Crystal record: K2CoGe2O6 (C2221)

The starting structure is that of K2ZnGe2O6 (C2221), with Zn replaced by Co.

Method
VASP relaxed the atoms and the lattice in PBE+U, with PBE PAW potentials (O, K_sv, Co, Ge_d), a 520 eV cutoff, Gaussian smearing of 0.05 eV, U = 3.32 eV on Co d and 4×4×2 k-points along the computed cell's own vectors. r2SCAN was run once at that geometry, with no U, from the same starting spins. The spins are collinear and spin–orbit coupling is left out, so no moment has an orbital part. An atom's moment is the part within a sphere round it, so the atoms' moments needn't add up to the cell's. In a test, such moments on V to Ni lay typically 0.2 to 0.4 μB from measured ordered moments. In a test, a search of spin orders like the one below ended with antiparallel spins for three in four known antiferromagnets, and with parallel ones for seven in eight ferromagnets.

Computing times, on virtual CPUs of a shared server
Method | k-points | Work | Runs | Total CPU time
PBE+U (VASP) | 4×4×2 | 1 cell of 22 atoms, relaxed | 3 | 1.9 h
r2SCAN (VASP) | 4×4×2 | 1 cell of 22 atoms, fixed geometry | 1 | 1.7 h
A total includes any relaxation, mostly from another method's geometry, and further runs for band edges, spin states, other properties or references, whose cells and meshes can differ.

The PBE+U formation energy is against the pure elements, each relaxed by the same method but with no U on Co. It includes the fitted corrections of Wang et al. (2021) that the Materials Project uses: −0.687 eV for each O and −1.638 eV for each Co. In a test on known compounds, such values lay typically 0.05 eV per atom from measured enthalpies, and over 0.18 in one case of ten. It doesn't show whether the crystal is stable against other compounds.

Structure
The crystal is orthorhombic, C2221 (No. 20), with a = 6.542 Å, b = 9.996 Å, c = 10.947 Å. These and the sites are of the conventional cell, and the computed one has 22 atoms.

Element | Site | Position | Spin moment in PBE+U (μB) | Spin moment in r2SCAN (μB)
O | 8c | 0.2109, 0.1731, 0.1813 | 0.04 | 0.05
O | 8c | 0.1232, 0.4061, 0.3806 | 0.05 | 0.06
O | 4a | 0.0082, 0, 0 | 0.01 | 0.01
O | 4b | 0, 0.0774, 3/4 | 0.00 | 0.00
K | 8c | 0.1015, 0.6743, 0.0781 | 0.00 | 0.00
Co | 4b | 0, 0.2967, 1/4 | 2.69 | 2.64
Ge | 8c | 0.1592, 0.0072, 0.1406 | 0.01 | 0.01

Results
Net spin moment of the 22-atom cell: PBE+U gives 6.00 μB, r2SCAN gives 6.00 μB
Formation energy: PBE+U gives −2.031 eV/atom
Volume: PBE+U gives 16.27 Å³ per atom

In PBE+U the state given has parallel spins, and a gap at the computed k-points. Its spins started with sizes of 4 μB on Co. The crystal was first relaxed from a start with parallel spins, and one other pattern of signs was then tried at that geometry. The first state is the one given. The other had antiparallel spins that cancel, and lay within 1 meV per atom of Co of it, above or below. So small a difference leaves the true order open. The relaxation kept the symmetry of the atoms and their starting spins. Any distortions of under 0.02 Å were then averaged out.